Relaxed structures: Nb2SSeTe2

The S and Se atoms of Nb2SSeTe2 were arranged in different patterns on the sites that they share. All patterns used one cell of 24 atoms with 8 of these sites, and the atoms and the lattice relaxed.

Nb2SSeTe2 (P3m1), P3m1 order with 0% unlike pairs, relaxed in r2SCAN+rVV10:
{"group": "P3m1", "cell": {"a": 3.548, "c": 26.746}, "sites": [["Nb", "1a", 0, 0, 0.3841], ["Nb", "1a", 0, 0, 0.8622], ["Nb", "1c", "2/3", "1/3", 0.1374], ["Nb", "1c", "2/3", "1/3", 0.6297], ["S", "1a", 0, 0, 0.1896], ["S", "1c", "2/3", "1/3", 0.4363], ["Se", "1a", 0, 0, 0.6888], ["Se", "1c", "2/3", "1/3", 0.8031], ["Te", "1a", 0, 0, 0.0652], ["Te", "1a", 0, 0, 0.5581], ["Te", "1c", "2/3", "1/3", 0.3118], ["Te", "1c", "2/3", "1/3", 0.9337]]}

Nb2SSeTe2 (P3m1), P3m1 order with 0% unlike pairs, relaxed in rVV10:
{"group": "P3m1", "cell": {"a": 3.591, "c": 26.773}, "sites": [["Nb", "1a", 0, 0, 0.1377], ["Nb", "1a", 0, 0, 0.6158], ["Nb", "1b", "1/3", "2/3", 0.3705], ["Nb", "1b", "1/3", "2/3", 0.8621], ["S", "1a", 0, 0, 0.8094], ["S", "1b", "1/3", "2/3", 0.563], ["Se", "1a", 0, 0, 0.3104], ["Se", "1b", "1/3", "2/3", 0.1978], ["Te", "1a", 0, 0, 0.4434], ["Te", "1a", 0, 0, 0.9355], ["Te", "1b", "1/3", "2/3", 0.065], ["Te", "1b", "1/3", "2/3", 0.6893]]}

Nb2SSeTe2 (P3m1), P3m1 order with 20% unlike pairs, relaxed in r2SCAN+rVV10:
{"group": "P3m1", "cell": {"a": 3.551, "c": 53.182}, "sites": [["Nb", "1a", 0, 0, 0.1908], ["Nb", "1a", 0, 0, 0.4284], ["Nb", "1a", 0, 0, 0.6908], ["Nb", "1a", 0, 0, 0.9288], ["Nb", "1c", "2/3", "1/3", 0.0673], ["Nb", "1c", "2/3", "1/3", 0.3185], ["Nb", "1c", "2/3", "1/3", 0.5673], ["Nb", "1c", "2/3", "1/3", 0.8188], ["S", "1a", 0, 0, 0.0935], ["S", "1a", 0, 0, 0.5935], ["S", "1a", 0, 0, 0.8447], ["S", "1c", "2/3", "1/3", 0.4026], ["Se", "1a", 0, 0, 0.348], ["Se", "1c", "2/3", "1/3", 0.2206], ["Se", "1c", "2/3", "1/3", 0.7207], ["Se", "1c", "2/3", "1/3", 0.8992], ["Te", "1a", 0, 0, 0.031], ["Te", "1a", 0, 0, 0.2825], ["Te", "1a", 0, 0, 0.531], ["Te", "1a", 0, 0, 0.7824], ["Te", "1c", "2/3", "1/3", 0.1549], ["Te", "1c", "2/3", "1/3", 0.4649], ["Te", "1c", "2/3", "1/3", 0.6549], ["Te", "1c", "2/3", "1/3", 0.9648]]}

Nb2SSeTe2 (P3m1), P3m1 order with 20% unlike pairs, relaxed in rVV10:
{"group": "P3m1", "cell": {"a": 3.595, "c": 53.328}, "sites": [["Nb", "1a", 0, 0, 0.1907], ["Nb", "1a", 0, 0, 0.4283], ["Nb", "1a", 0, 0, 0.6907], ["Nb", "1a", 0, 0, 0.9288], ["Nb", "1c", "2/3", "1/3", 0.0675], ["Nb", "1c", "2/3", "1/3", 0.3186], ["Nb", "1c", "2/3", "1/3", 0.5675], ["Nb", "1c", "2/3", "1/3", 0.8191], ["S", "1a", 0, 0, 0.0939], ["S", "1a", 0, 0, 0.5938], ["S", "1a", 0, 0, 0.845], ["S", "1c", "2/3", "1/3", 0.4023], ["Se", "1a", 0, 0, 0.3485], ["Se", "1c", "2/3", "1/3", 0.221], ["Se", "1c", "2/3", "1/3", 0.721], ["Se", "1c", "2/3", "1/3", 0.8989], ["Te", "1a", 0, 0, 0.0306], ["Te", "1a", 0, 0, 0.282], ["Te", "1a", 0, 0, 0.5306], ["Te", "1a", 0, 0, 0.782], ["Te", "1c", "2/3", "1/3", 0.1542], ["Te", "1c", "2/3", "1/3", 0.4653], ["Te", "1c", "2/3", "1/3", 0.6542], ["Te", "1c", "2/3", "1/3", 0.9654]]}

Nb2SSeTe2 (P3m1), P3m1 order with 10% unlike pairs, relaxed in r2SCAN+rVV10:
{"group": "P3m1", "cell": {"a": 3.554, "c": 52.924}, "sites": [["Nb", "1a", 0, 0, 0.1965], ["Nb", "1a", 0, 0, 0.4226], ["Nb", "1a", 0, 0, 0.6904], ["Nb", "1a", 0, 0, 0.9289], ["Nb", "1c", "2/3", "1/3", 0.0679], ["Nb", "1c", "2/3", "1/3", 0.3211], ["Nb", "1c", "2/3", "1/3", 0.5621], ["Nb", "1c", "2/3", "1/3", 0.8186], ["S", "1a", 0, 0, 0.3466], ["S", "1c", "2/3", "1/3", 0.2229], ["S", "1c", "2/3", "1/3", 0.3971], ["S", "1c", "2/3", "1/3", 0.9029], ["Se", "1a", 0, 0, 0.0978], ["Se", "1a", 0, 0, 0.592], ["Se", "1a", 0, 0, 0.8482], ["Se", "1c", "2/3", "1/3", 0.7204], ["Te", "1a", 0, 0, 0.0318], ["Te", "1a", 0, 0, 0.2843], ["Te", "1a", 0, 0, 0.526], ["Te", "1a", 0, 0, 0.7824], ["Te", "1c", "2/3", "1/3", 0.16], ["Te", "1c", "2/3", "1/3", 0.4594], ["Te", "1c", "2/3", "1/3", 0.6543], ["Te", "1c", "2/3", "1/3", 0.9655]]}

Nb2SSeTe2 (P3m1), P3m1 order with 10% unlike pairs, relaxed in rVV10:
{"group": "P3m1", "cell": {"a": 3.6, "c": 53.046}, "sites": [["Nb", "1a", 0, 0, 0.1969], ["Nb", "1a", 0, 0, 0.4223], ["Nb", "1a", 0, 0, 0.6904], ["Nb", "1a", 0, 0, 0.9287], ["Nb", "1c", "2/3", "1/3", 0.068], ["Nb", "1c", "2/3", "1/3", 0.3212], ["Nb", "1c", "2/3", "1/3", 0.5619], ["Nb", "1c", "2/3", "1/3", 0.8189], ["S", "1a", 0, 0, 0.3468], ["S", "1c", "2/3", "1/3", 0.2235], ["S", "1c", "2/3", "1/3", 0.3967], ["S", "1c", "2/3", "1/3", 0.9027], ["Se", "1a", 0, 0, 0.0984], ["Se", "1a", 0, 0, 0.5923], ["Se", "1a", 0, 0, 0.8489], ["Se", "1c", "2/3", "1/3", 0.7208], ["Te", "1a", 0, 0, 0.0314], ["Te", "1a", 0, 0, 0.2838], ["Te", "1a", 0, 0, 0.5252], ["Te", "1a", 0, 0, 0.7821], ["Te", "1c", "2/3", "1/3", 0.1599], ["Te", "1c", "2/3", "1/3", 0.4597], ["Te", "1c", "2/3", "1/3", 0.6537], ["Te", "1c", "2/3", "1/3", 0.966]]}
